Relaxed structures: CuInO2

The crystal structure of CuInO2 at 8 GPa was changed from P4mm to P63/mmc or Pna21. The composition was held, and the atoms and the lattice relaxed at 8 GPa within each structure's symmetry.

CuInO2 (P63/mmc), at 8 GPa, relaxed in PBE (Quantum ESPRESSO):
{"group": "P6_3/mmc", "cell": {"a": 3.256, "c": 11.59}, "sites": [["Cu", "2c", "1/3", "2/3", 0.25], ["In", "2a", 0, 0, 0], ["O", "4f", "1/3", "2/3", 0.0925]]}

CuInO2 (Pna21), at 8 GPa, relaxed in PBE (Quantum ESPRESSO):
{"group": "Pna2_1", "cell": {"a": 5.606, "b": 7.012, "c": 5.197}, "sites": [["Cu", "4a", 0.0709, 0.6255, 0.9681], ["In", "4a", 0.1699, 0.1117, 0.0232], ["O", "4a", 0.0192, 0.3613, 0.8702], ["O", "4a", 0.0285, 0.1195, 0.4014]]}
